Relaxed structures: SiC

Biaxial strain was applied to SiC in the (111) plane. Positive strain is tensile. The atoms and the rest of the lattice relaxed, so that the only stress is the imposed one.

SiC (F-43m), -2% biaxial strain in the (111) plane, relaxed in PBEsol (VASP):
{"group": "R3m", "cell": {"a": 3.021, "c": 7.584}, "sites": [["C", "3a", 0, 0, 0.0009], ["Si", "3a", 0, 0, 0.2491]]}
